Relaxed structures: Hf3VSe8

In a sheet of Hf3VSe8, every V atom was replaced by Nb or Ta. Each began in the structure of Hf3VSe8, and the atoms and the in-plane lattice relaxed within its symmetry.

A sheet of Hf3VSe8, relaxed in r2SCAN (VASP) (doubtful):
12
Lattice="7.3569 0 0 -3.6785 6.3713 0 0 0 16.2614" pbc="T T F"
Se 0 1.067 6.541
Se 3.678 1.156 6.598
Se -1.916 4.208 6.598
Se 1.916 4.208 6.598
Hf 1.839 0.005 8.131
Hf 5.518 0.005 8.131
Hf 0 3.191 8.131
V 3.678 3.191 8.131
Se 1.916 2.173 9.663
Se 5.44 2.173 9.663
Se 3.678 5.225 9.663
Se 0 5.314 9.721

A sheet of Hf3VSe8, relaxed in PBE (CP2K) (doubtful):
12
Lattice="7.3424 0 0 -3.6712 6.3587 0 0 0 16.2614" pbc="T T F"
Se 0 1.065 6.505
Se 3.671 1.151 6.565
Se -1.91 4.201 6.565
Se 1.91 4.201 6.565
Hf 1.836 0.005 8.131
Hf 5.507 0.005 8.131
Hf 0 3.184 8.131
V 3.671 3.184 8.131
Se 1.91 2.168 9.696
Se 5.432 2.168 9.696
Se 3.671 5.218 9.696
Se 0 5.304 9.756

A sheet of Hf3NbSe8, relaxed in PBEsol (VASP):
12
Lattice="7.2604 0 0 -3.6302 6.2877 0 0 0 16.29" pbc="T T F"
Se 0 1.053 6.535
Se 3.63 1.088 6.549
Se -1.845 4.18 6.549
Se 1.845 4.18 6.549
Hf 1.815 0.005 8.145
Hf 5.445 0.005 8.145
Hf 0 3.149 8.145
Nb 3.63 3.149 8.145
Se 1.845 2.118 9.741
Se 5.415 2.118 9.741
Se 3.63 5.21 9.741
Se 0 5.245 9.755

A sheet of Hf3NbSe8, relaxed in r2SCAN (VASP):
12
Lattice="7.4043 0 0 -3.7022 6.4123 0 0 0 16.29" pbc="T T F"
Se 0 1.074 6.565
Se 3.702 1.105 6.574
Se -1.878 4.264 6.574
Se 1.878 4.264 6.574
Hf 1.851 0.005 8.145
Hf 5.553 0.005 8.145
Hf 0 3.211 8.145
Nb 3.702 3.211 8.145
Se 1.878 2.158 9.716
Se 5.526 2.158 9.716
Se 0 5.349 9.725
Se 3.702 5.317 9.716

A sheet of Hf3NbSe8, relaxed in PBE (CP2K):
12
Lattice="7.3983 0 0 -3.6991 6.4071 0 0 0 16.29" pbc="T T F"
Se 0 1.073 6.534
Se 3.699 1.101 6.543
Se -1.874 4.262 6.543
Se 1.874 4.262 6.543
Hf 1.85 0.005 8.145
Hf 5.549 0.005 8.145
Hf 0 3.209 8.145
Nb 3.699 3.209 8.145
Se 1.874 2.155 9.747
Se 5.524 2.155 9.747
Se 3.699 5.316 9.747
Se 0 5.344 9.756

A sheet of Hf3TaSe8, relaxed in PBEsol (VASP):
12
Lattice="7.2614 0 0 -3.6307 6.2885 0 0 0 16.29" pbc="T T F"
Se 0 1.053 6.536
Se 3.631 1.097 6.551
Se -1.853 4.175 6.551
Se 1.853 4.175 6.551
Hf 1.815 0.005 8.145
Hf 5.446 0.005 8.145
Hf 0 3.149 8.145
Ta 3.631 3.149 8.145
Se 1.853 2.123 9.739
Se 5.408 2.123 9.739
Se 3.631 5.202 9.739
Se 0 5.245 9.754

A sheet of Hf3TaSe8, relaxed in r2SCAN (VASP):
12
Lattice="7.3951 0 0 -3.6975 6.4043 0 0 0 16.29" pbc="T T F"
Se 0 1.073 6.563
Se 3.698 1.117 6.575
Se -1.887 4.253 6.575
Se 1.887 4.253 6.575
Hf 1.849 0.005 8.145
Hf 5.546 0.005 8.145
Hf 0 3.207 8.145
Ta 3.698 3.207 8.145
Se 1.887 2.162 9.715
Se 5.508 2.162 9.715
Se 0 5.342 9.727
Se 3.698 5.298 9.715

A sheet of Hf3TaSe8, relaxed in PBE (CP2K):
12
Lattice="7.3877 0 0 -3.6939 6.398 0 0 0 16.29" pbc="T T F"
Se 0 1.071 6.532
Se 3.694 1.118 6.548
Se -1.887 4.247 6.548
Se 1.887 4.247 6.548
Hf 1.847 0.005 8.145
Hf 5.541 0.005 8.145
Hf 0 3.204 8.145
Ta 3.694 3.204 8.145
Se 1.887 2.161 9.742
Se 5.5 2.161 9.742
Se 3.694 5.29 9.742
Se 0 5.337 9.758
